Relaxed structures: Sc4FeRh3

Films of Sc4FeRh3 with (100) faces were cut to different thicknesses. Each has the bulk's composition, and bare surfaces. Indices refer to the conventional cell of the ordered crystal (I4/mmm). On the cubic axes of the simpler crystal in which Fe and Rh aren't told apart, (100) is of the type {110}. The in-plane lattice was held at the bulk's, and all atoms relaxed.

The (100) surface of Sc4FeRh3 (I4/mmm), 4.5 Å film, spin-polarized, relaxed in PBEsol:
16
Lattice="12.6146 0 0 0 4.4646 0 0 0 15.2323" pbc="T T F"
Sc 1.623 0 6.39
Sc 4.684 0 6.415
Sc 7.93 0 6.415
Sc 10.991 0 6.39
Rh 3.205 2.232 6.684
Rh 9.41 2.232 6.684
Rh 0 2.232 6.831
Fe 6.307 2.232 6.852
Fe 0 0 8.38
Rh 6.307 0 8.401
Rh 3.103 0 8.548
Rh 9.512 0 8.548
Sc 1.623 2.232 8.818
Sc 4.684 2.232 8.842
Sc 7.93 2.232 8.842
Sc 10.992 2.232 8.818

The (100) surface of Sc4FeRh3 (I4/mmm), 4.5 Å film, spin-polarized, relaxed in r2SCAN (doubtful):
16
Lattice="12.7168 0 0 0 4.5034 0 0 0 15.2323" pbc="T T F"
Sc 1.648 0 6.383
Sc 4.676 0 6.358
Sc 8.041 0 6.358
Sc 11.069 0 6.383
Rh 3.23 2.252 6.674
Rh 9.486 2.252 6.674
Fe 6.358 2.252 6.783
Rh 0 2.252 6.943
Rh 6.358 0 8.289
Fe 0 0 8.449
Rh 3.128 0 8.558
Rh 9.589 0 8.558
Sc 4.711 2.252 8.849
Sc 8.006 2.252 8.849
Sc 1.682 2.252 8.874
Sc 11.034 2.252 8.874

The (100) surface of Sc4FeRh3 (I4/mmm), 6.7 Å film, spin-polarized, relaxed in PBEsol:
24
Lattice="12.6146 0 0 0 4.4646 0 0 0 17.4646" pbc="T T F"
Sc 4.723 0 6.441
Sc 7.891 0 6.441
Sc 1.567 0 6.481
Sc 11.047 0 6.481
Fe 6.307 2.232 6.521
Rh 0 2.232 6.627
Rh 3.223 2.232 6.617
Rh 9.391 2.232 6.617
Fe 0 0 8.732
Rh 3.134 0 8.732
Rh 6.307 0 8.732
Rh 9.48 0 8.732
Sc 1.539 2.232 8.732
Sc 4.714 2.232 8.732
Sc 7.901 2.232 8.732
Sc 11.075 2.232 8.732
Rh 0 2.232 10.838
Rh 3.223 2.232 10.848
Rh 9.391 2.232 10.848
Fe 6.307 2.232 10.943
Sc 1.567 0 10.983
Sc 4.723 0 11.023
Sc 7.891 0 11.023
Sc 11.047 0 10.983

The (100) surface of Sc4FeRh3 (I4/mmm), 6.7 Å film, spin-polarized, relaxed in r2SCAN (doubtful):
24
Lattice="12.7168 0 0 0 4.5034 0 0 0 17.4646" pbc="T T F"
Sc 1.61 0 6.411
Sc 4.742 0 6.416
Sc 7.975 0 6.416
Sc 11.106 0 6.411
Fe 6.358 2.252 6.421
Rh 3.252 2.252 6.584
Rh 9.465 2.252 6.584
Rh 0 2.252 6.668
Fe 0 0 8.732
Rh 3.176 0 8.732
Rh 6.358 0 8.732
Rh 9.54 0 8.732
Sc 1.626 2.252 8.732
Sc 4.76 2.252 8.732
Sc 7.957 2.252 8.732
Sc 11.091 2.252 8.732
Rh 0 2.252 10.797
Rh 3.252 2.252 10.881
Rh 9.465 2.252 10.881
Sc 4.742 0 11.048
Sc 7.975 0 11.048
Fe 6.358 2.252 11.043
Sc 1.61 0 11.054
Sc 11.106 0 11.054

The (100) surface of Sc4FeRh3 (I4/mmm), 8.9 Å film, spin-polarized, relaxed in PBEsol:
32
Lattice="12.6146 0 0 0 4.4646 0 0 0 19.6969" pbc="T T F"
Sc 4.738 0 6.428
Sc 7.876 0 6.428
Sc 1.585 0 6.472
Sc 11.03 0 6.472
Fe 6.307 2.232 6.544
Rh 0 2.232 6.635
Rh 3.235 2.232 6.643
Rh 9.379 2.232 6.643
Fe 0 0 8.654
Rh 3.148 0 8.701
Rh 6.307 0 8.685
Rh 9.466 0 8.701
Sc 1.544 2.232 8.718
Sc 11.071 2.232 8.718
Sc 4.748 2.232 8.77
Sc 7.867 2.232 8.77
Sc 1.56 0 10.927
Sc 11.055 0 10.927
Sc 4.764 0 10.979
Sc 7.851 0 10.979
Rh 0 2.232 11.012
Rh 3.159 2.232 10.996
Fe 6.307 2.232 11.043
Rh 9.456 2.232 10.996
Rh 3.072 0 13.054
Rh 6.307 0 13.062
Rh 9.543 0 13.054
Fe 0 0 13.153
Sc 4.722 2.232 13.225
Sc 7.892 2.232 13.225
Sc 1.569 2.232 13.269
Sc 11.045 2.232 13.269

The (100) surface of Sc4FeRh3 (I4/mmm), 8.9 Å film, spin-polarized, relaxed in r2SCAN (doubtful):
32
Lattice="12.7168 0 0 0 4.5034 0 0 0 19.6969" pbc="T T F"
Sc 1.633 0 6.369
Sc 4.754 0 6.376
Sc 7.963 0 6.376
Sc 11.084 0 6.369
Fe 6.358 2.252 6.377
Rh 3.258 2.252 6.588
Rh 9.459 2.252 6.588
Rh 0 2.252 6.692
Fe 0 0 8.588
Rh 3.171 0 8.678
Rh 6.358 0 8.657
Rh 9.546 0 8.678
Sc 1.621 2.252 8.722
Sc 4.775 2.252 8.72
Sc 7.942 2.252 8.72
Sc 11.096 2.252 8.722
Sc 1.583 0 10.977
Sc 4.737 0 10.975
Sc 7.98 0 10.975
Sc 11.134 0 10.977
Rh 0 2.252 11.039
Rh 3.188 2.252 11.019
Rh 9.529 2.252 11.019
Fe 6.358 2.252 11.109
Rh 6.358 0 13.005
Rh 3.1 0 13.109
Rh 9.617 0 13.109
Fe 0 0 13.319
Sc 1.605 2.252 13.321
Sc 4.726 2.252 13.328
Sc 7.991 2.252 13.328
Sc 11.112 2.252 13.321

The (100) surface of Sc4FeRh3 (I4/mmm), 11.2 Å film, spin-polarized, relaxed in PBEsol:
40
Lattice="12.6146 0 0 0 4.4646 0 0 0 21.9292" pbc="T T F"
Sc 4.74 0 6.433
Sc 7.874 0 6.433
Sc 1.58 0 6.488
Sc 11.035 0 6.488
Fe 6.307 2.232 6.514
Rh 0 2.232 6.646
Rh 3.229 2.232 6.64
Rh 9.386 2.232 6.64
Fe 0 0 8.68
Rh 3.145 0 8.715
Rh 6.307 0 8.687
Rh 9.47 0 8.715
Sc 1.545 2.232 8.725
Sc 11.069 2.232 8.725
Sc 4.751 2.232 8.751
Sc 7.863 2.232 8.751
Sc 1.545 0 10.965
Sc 4.772 0 10.965
Sc 7.843 0 10.965
Sc 11.069 0 10.965
Rh 0 2.232 10.965
Rh 3.166 2.232 10.965
Fe 6.307 2.232 10.965
Rh 9.449 2.232 10.965
Fe 0 0 13.249
Rh 3.145 0 13.215
Rh 6.307 0 13.242
Rh 9.47 0 13.215
Sc 1.545 2.232 13.204
Sc 4.751 2.232 13.178
Sc 7.863 2.232 13.178
Sc 11.069 2.232 13.204
Rh 0 2.232 15.283
Rh 3.229 2.232 15.289
Rh 9.386 2.232 15.289
Sc 1.58 0 15.441
Sc 11.035 0 15.441
Fe 6.307 2.232 15.416
Sc 4.74 0 15.497
Sc 7.874 0 15.497
